Relaxed structures: FeIrPt6

Films of FeIrPt6 with (100) faces were cut to different thicknesses. Each has the bulk's composition, and bare surfaces. Indices refer to the conventional cell of the ordered crystal (I4/mmm). On the tetragonal axes of the simpler crystal in which Fe and Ir aren't told apart, (100) is of the type {110}. The in-plane lattice was held at the bulk's, and all atoms relaxed.

The (100) surface of FeIrPt6 (I4/mmm), 3.9 Å film, spin-polarized, relaxed in PBEsol:
16
Lattice="15.6252 0.0012 0 -0.0003 3.8586 0 0 0 14.9312" pbc="T T F"
Pt 5.788 0 6.444
Pt 9.838 0.001 6.444
Pt 3.875 1.93 6.499
Fe 7.813 1.93 6.51
Pt 11.751 1.93 6.499
Pt 1.859 0 6.661
Pt 13.767 0.001 6.661
Ir 0 1.929 6.834
Ir 7.813 0.001 8.097
Pt 5.954 1.93 8.27
Pt 9.672 1.93 8.27
Fe 0 0 8.421
Pt 3.939 0 8.432
Pt 11.687 0.001 8.432
Pt 2.025 1.929 8.487
Pt 13.601 1.93 8.487

The (100) surface of FeIrPt6 (I4/mmm), 3.9 Å film, spin-polarized, relaxed in r2SCAN:
16
Lattice="15.7909 0.0012 0 -0.0003 3.8778 0 0 0 14.9312" pbc="T T F"
Pt 5.846 0 6.433
Pt 9.946 0.001 6.433
Pt 3.921 1.939 6.497
Fe 7.896 1.939 6.481
Pt 11.87 1.94 6.497
Pt 1.859 0 6.669
Pt 13.933 0.001 6.669
Ir 0 1.939 6.842
Ir 7.896 0.001 8.089
Pt 6.037 1.939 8.262
Pt 9.754 1.94 8.262
Pt 3.975 0 8.434
Pt 11.817 0.001 8.434
Fe 0 0 8.45
Pt 2.051 1.939 8.498
Pt 13.741 1.94 8.498

The (100) surface of FeIrPt6 (I4/mmm), 5.8 Å film, spin-polarized, relaxed in PBEsol:
24
Lattice="15.6252 0.0012 0 -0.0003 3.8586 0 0 0 16.8607" pbc="T T F"
Pt 3.892 1.93 6.528
Pt 11.734 1.93 6.529
Pt 1.87 0 6.56
Pt 5.914 0 6.552
Pt 9.712 0.001 6.551
Pt 13.756 0.001 6.56
Ir 0 1.929 6.641
Fe 7.813 1.93 6.593
Fe 0.001 0 8.43
Pt 3.922 0 8.43
Ir 7.813 0.001 8.43
Pt 11.704 0.001 8.43
Pt 1.897 1.929 8.43
Pt 5.954 1.93 8.43
Pt 9.672 1.93 8.43
Pt 13.729 1.93 8.43
Ir 0 1.929 10.22
Pt 1.87 0 10.301
Pt 5.915 0 10.309
Pt 9.712 0.001 10.309
Pt 13.756 0.001 10.301
Pt 3.892 1.93 10.332
Fe 7.813 1.93 10.268
Pt 11.734 1.93 10.332

The (100) surface of FeIrPt6 (I4/mmm), 5.8 Å film, spin-polarized, relaxed in r2SCAN:
24
Lattice="15.7909 0.0012 0 -0.0003 3.8778 0 0 0 16.8607" pbc="T T F"
Pt 5.983 0 6.548
Pt 9.809 0.001 6.548
Pt 3.93 1.939 6.531
Pt 11.862 1.94 6.531
Pt 1.883 0 6.551
Pt 13.91 0.001 6.551
Ir 0 1.939 6.608
Fe 7.896 1.939 6.567
Fe 0.001 0 8.43
Pt 3.968 0 8.43
Ir 7.896 0 8.43
Pt 11.824 0.001 8.43
Pt 1.896 1.939 8.43
Pt 6.029 1.939 8.43
Pt 9.763 1.94 8.43
Pt 13.896 1.94 8.43
Pt 1.883 0 10.309
Pt 5.983 0 10.313
Pt 9.809 0.001 10.313
Pt 13.91 0.001 10.309
Ir 0 1.939 10.253
Pt 3.93 1.939 10.33
Fe 7.896 1.939 10.294
Pt 11.862 1.94 10.33

The (100) surface of FeIrPt6 (I4/mmm), 7.7 Å film, spin-polarized, relaxed in PBEsol:
32
Lattice="15.6252 0.0012 0 -0.0003 3.8586 0 0 0 18.7902" pbc="T T F"
Pt 5.874 0 6.525
Pt 9.753 0.001 6.525
Pt 3.859 1.93 6.55
Pt 11.768 1.93 6.55
Pt 1.874 0 6.587
Pt 13.753 0.001 6.587
Fe 7.813 1.93 6.57
Ir 0.001 1.929 6.66
Ir 7.813 0 8.326
Fe 0.001 0 8.391
Pt 3.927 0 8.448
Pt 11.7 0.001 8.448
Pt 5.962 1.93 8.398
Pt 9.664 1.93 8.398
Pt 1.853 1.929 8.484
Pt 13.773 1.93 8.484
Pt 5.961 0 10.307
Pt 9.666 0.001 10.307
Pt 3.887 1.93 10.342
Pt 11.739 1.93 10.342
Pt 1.852 0 10.392
Pt 13.775 0.001 10.392
Fe 7.813 1.93 10.4
Ir 0.001 1.929 10.464
Ir 7.813 0.001 12.13
Fe 0.001 0 12.22
Pt 3.955 0 12.241
Pt 11.671 0.001 12.241
Pt 5.94 1.93 12.203
Pt 9.686 1.93 12.203
Pt 1.94 1.929 12.265
Pt 13.686 1.93 12.265

The (100) surface of FeIrPt6 (I4/mmm), 7.7 Å film, spin-polarized, relaxed in r2SCAN:
32
Lattice="15.7909 0.0012 0 -0.0003 3.8778 0 0 0 18.7902" pbc="T T F"
Pt 5.945 0 6.506
Pt 9.848 0.001 6.506
Pt 3.898 1.939 6.545
Fe 7.896 1.939 6.543
Pt 11.894 1.94 6.545
Pt 1.896 0 6.578
Pt 13.896 0.001 6.578
Ir 0.001 1.939 6.647
Ir 7.896 0 8.325
Fe 0.001 0 8.378
Pt 3.981 0 8.449
Pt 11.811 0.001 8.449
Pt 6.038 1.939 8.384
Pt 9.754 1.94 8.384
Pt 1.868 1.939 8.484
Pt 13.924 1.94 8.484
Pt 6.029 0 10.306
Pt 9.763 0.001 10.306
Pt 3.916 1.939 10.341
Pt 11.876 1.94 10.341
Pt 1.859 0 10.406
Pt 13.933 0.001 10.406
Fe 7.896 1.939 10.412
Ir 0.001 1.939 10.466
Ir 7.896 0 12.143
Fe 0.001 0 12.247
Pt 3.999 0 12.245
Pt 11.793 0.001 12.245
Pt 6.001 1.939 12.213
Pt 9.791 1.94 12.213
Pt 1.952 1.939 12.285
Pt 13.84 1.94 12.285

The (100) surface of FeIrPt6 (I4/mmm), 9.6 Å film, spin-polarized, relaxed in PBEsol:
40
Lattice="15.6252 0.0012 0 -0.0003 3.8586 0 0 0 20.7197" pbc="T T F"
Pt 5.909 0 6.541
Pt 9.718 0.001 6.541
Pt 3.89 1.929 6.536
Pt 11.737 1.93 6.536
Pt 1.882 0 6.565
Pt 13.745 0.001 6.565
Ir 0.001 1.929 6.643
Fe 7.813 1.93 6.589
Fe 0.001 0 8.373
Pt 3.941 0 8.45
Ir 7.813 0 8.393
Pt 11.686 0.001 8.45
Pt 1.882 1.929 8.448
Pt 5.958 1.93 8.436
Pt 9.668 1.93 8.436
Pt 13.745 1.93 8.448
Pt 1.842 0 10.36
Pt 5.976 0 10.36
Pt 9.651 0.001 10.36
Pt 13.785 0.001 10.36
Ir 0.001 1.929 10.36
Pt 3.873 1.929 10.36
Fe 7.813 1.93 10.36
Pt 11.753 1.93 10.36
Fe 0.001 0 12.347
Pt 3.941 0 12.27
Ir 7.813 0 12.327
Pt 11.686 0.001 12.27
Pt 1.882 1.929 12.272
Pt 5.958 1.93 12.284
Pt 9.668 1.93 12.284
Pt 13.745 1.93 12.272
Ir 0.001 1.929 14.076
Fe 7.813 1.93 14.131
Pt 1.882 0 14.155
Pt 5.909 0 14.179
Pt 9.718 0.001 14.179
Pt 13.745 0.001 14.155
Pt 3.89 1.929 14.184
Pt 11.737 1.93 14.184

The (100) surface of FeIrPt6 (I4/mmm), 9.6 Å film, spin-polarized, relaxed in r2SCAN:
40
Lattice="15.7909 0.0012 0 -0.0003 3.8778 0 0 0 20.7197" pbc="T T F"
Pt 5.985 0 6.517
Pt 9.808 0.001 6.517
Pt 3.935 1.939 6.521
Pt 11.857 1.94 6.521
Pt 1.907 0 6.557
Pt 13.886 0.001 6.557
Ir 0.001 1.939 6.626
Fe 7.896 1.939 6.551
Fe 0.001 0 8.356
Pt 4.002 0 8.446
Ir 7.896 0 8.392
Pt 11.791 0.001 8.446
Pt 1.903 1.939 8.442
Pt 6.03 1.939 8.42
Pt 9.762 1.94 8.42
Pt 13.89 1.94 8.442
Pt 1.856 0 10.36
Pt 6.045 0 10.36
Pt 9.748 0.001 10.36
Pt 13.936 0.001 10.36
Ir 0.001 1.939 10.36
Pt 3.902 1.939 10.36
Fe 7.896 1.939 10.36
Pt 11.89 1.94 10.36
Pt 4.002 0 12.274
Ir 7.896 0 12.327
Pt 11.791 0.001 12.274
Pt 1.903 1.939 12.278
Pt 6.03 1.939 12.3
Pt 9.762 1.94 12.3
Pt 13.89 1.94 12.278
Fe 0.001 0 12.363
Ir 0.001 1.939 14.094
Pt 1.907 0 14.163
Pt 5.985 0 14.203
Pt 9.808 0.001 14.203
Pt 13.886 0.001 14.163
Pt 3.935 1.939 14.199
Fe 7.896 1.939 14.169
Pt 11.857 1.94 14.199
